Crystal record: Li2AlGaSe4 (Pc)

Li2AlGaSe4 was built from CuGaTe2 (I-42d) by making a 2 + 2 superlattice of Ga and Al (110) planes, then replacing Cu by Li, then replacing Te by Se.

GPAW relaxed the cell in PBEsol, with GPAW's PBE PAW data sets, plane waves to 450 eV, Gaussian smearing of 0.02 eV. That geometry also served for the hybrid HSE06 (VASP). A copy was also relaxed with the machine-learned potential PET-OMat-S.

Computing times, on virtual CPUs of a shared Intel Xeon server
Method | k-points | One run
PBEsol (GPAW) | 4×4×3 | 3.4 min on 2 CPUs
r2SCAN (VASP) | 4×4×3 | not given
MS1 (VASP) | 4×4×3 | not given
HSE06 (VASP) | 2×2×2 | not given
PBE0 (VASP) | 2×2×2 | not given
PET-OMat-S | n/a | under 1 s on 1 CPU
One run is the wall time to compute the 16-atom cell from scratch, at fixed geometry with those k-points, plus any analysis of its bands, orbitals and charges, which differs between methods.

The crystal is monoclinic (Pc). Its primitive cell in extended XYZ format, in Å:
16
Lattice="1.9808 -6.494 0 -6.7846 -0.2894 0 0 0 -8.3137" pbc="T T T"
Li 0.99 -3.263 -6.226
Li -1.412 -6.621 -2.085
Li -4.804 -6.766 -8.307
Li -2.403 -3.408 -4.166
Al -3.395 -0.147 -6.236
Al -0.003 -0.002 -4.156
Ga -5.79 -3.534 -2.077
Ga -2.398 -3.389 -0.002
Se -3.467 -2.542 -6.311
Se 0.943 -5.666 -2.16
Se -0.139 -2.521 -0.063
Se -2.562 -5.942 -4.249
Se 0.83 -5.797 -6.143
Se -3.531 -2.665 -2.015
Se -0.075 -2.397 -4.081
Se -2.449 -5.811 -8.232

At 0 K, PET-OMat-S finds no imaginary vibration in a supercell of 64 atoms.

Property | Method and value
Band gap (eV) | PBEsol gives 2.35, HSE06 gives 3.45
Formation energy (eV/atom) | PBEsol gives −0.967, PET-OMat-S gives −1.007
Volume per atom (Å³) | PBEsol gives 23.19, PET-OMat-S gives 23.87
Bulk modulus (GPa) | PET-OMat-S gives 36

In PBEsol the gap is direct in this ordered cell; the valence edge is mainly Se p; the conduction edge is mainly Ga s, Se p and Se s.